Relaxed structures: SrPd2SnP

Biaxial strain was applied to SrPd2SnP in the (001) plane. Positive strain is tensile. Indices refer to the conventional cell of the ordered crystal (I4mm). The atoms and the rest of the lattice relaxed, so that the only stress is the imposed one.

SrPd2SnP (I4mm), -2.4% biaxial strain in the (001) plane, relaxed in r2SCAN (VASP):
{"group": "I4mm", "cell": {"a": 4.348, "c": 10.717}, "sites": [["P", "2a", 0, 0, 0.3695], ["Pd", "4b", 0, 0.5, 0.2638], ["Sn", "2a", 0, 0, 0.6205], ["Sr", "2a", 0, 0, 0.9915]]}

SrPd2SnP (I4mm), -2.4% biaxial strain in the (001) plane, relaxed in PBEsol (VASP):
{"group": "I4mm", "cell": {"a": 4.306, "c": 10.63}, "sites": [["P", "2a", 0, 0, 0.3682], ["Pd", "4b", 0, 0.5, 0.2647], ["Sn", "2a", 0, 0, 0.6194], ["Sr", "2a", 0, 0, 0.9922]]}

SrPd2SnP (I4mm), -1.2% biaxial strain in the (001) plane, relaxed in r2SCAN (VASP):
{"group": "I4mm", "cell": {"a": 4.401, "c": 10.556}, "sites": [["P", "2a", 0, 0, 0.3677], ["Pd", "4b", 0, 0.5, 0.2636], ["Sn", "2a", 0, 0, 0.6208], ["Sr", "2a", 0, 0, 0.9933]]}

SrPd2SnP (I4mm), -1.2% biaxial strain in the (001) plane, relaxed in PBEsol (VASP):
{"group": "I4mm", "cell": {"a": 4.359, "c": 10.469}, "sites": [["P", "2a", 0, 0, 0.3661], ["Pd", "4b", 0, 0.5, 0.2646], ["Sn", "2a", 0, 0, 0.6198], ["Sr", "2a", 0, 0, 0.9941]]}

SrPd2SnP (I4mm), +1.2% biaxial strain in the (001) plane, relaxed in r2SCAN (VASP):
{"group": "I4mm", "cell": {"a": 4.508, "c": 10.259}, "sites": [["P", "2a", 0, 0, 0.3632], ["Pd", "4b", 0, 0.5, 0.2636], ["Sn", "2a", 0, 0, 0.6215], ["Sr", "2a", 0, 0, 0.9971]]}

SrPd2SnP (I4mm), +1.2% biaxial strain in the (001) plane, relaxed in PBEsol (VASP):
{"group": "I4mm", "cell": {"a": 4.465, "c": 10.173}, "sites": [["P", "2a", 0, 0, 0.3614], ["Pd", "4b", 0, 0.5, 0.2646], ["Sn", "2a", 0, 0, 0.6206], ["Sr", "2a", 0, 0, 0.9978]]}

SrPd2SnP (I4mm), +2.4% biaxial strain in the (001) plane, relaxed in r2SCAN (VASP):
{"group": "I4mm", "cell": {"a": 4.561, "c": 10.125}, "sites": [["P", "2a", 0, 0, 0.3609], ["Pd", "4b", 0, 0.5, 0.2637], ["Sn", "2a", 0, 0, 0.622], ["Sr", "2a", 0, 0, 0.9989]]}

SrPd2SnP (I4mm), +2.4% biaxial strain in the (001) plane, relaxed in PBEsol (VASP):
{"group": "I4mm", "cell": {"a": 4.517, "c": 10.037}, "sites": [["P", "2a", 0, 0, 0.359], ["Pd", "4b", 0, 0.5, 0.2647], ["Sn", "2a", 0, 0, 0.6212], ["Sr", "2a", 0, 0, 0.9995]]}

SrPd2SnP (I4mm), +2.4% biaxial strain in the (001) plane, other dimensions held, relaxed in r2SCAN (VASP):
{"group": "I4mm", "cell": {"a": 4.561, "c": 10.403}, "sites": [["P", "2a", 0, 0, 0.3617], ["Pd", "4b", 0, 0.5, 0.2636], ["Sn", "2a", 0, 0, 0.6233], ["Sr", "2a", 0, 0, 0.9969]]}

SrPd2SnP (I4mm), +2.4% biaxial strain in the (001) plane, other dimensions held, relaxed in PBEsol (VASP):
{"group": "I4mm", "cell": {"a": 4.517, "c": 10.316}, "sites": [["P", "2a", 0, 0, 0.3597], ["Pd", "4b", 0, 0.5, 0.2647], ["Sn", "2a", 0, 0, 0.6224], ["Sr", "2a", 0, 0, 0.9975]]}
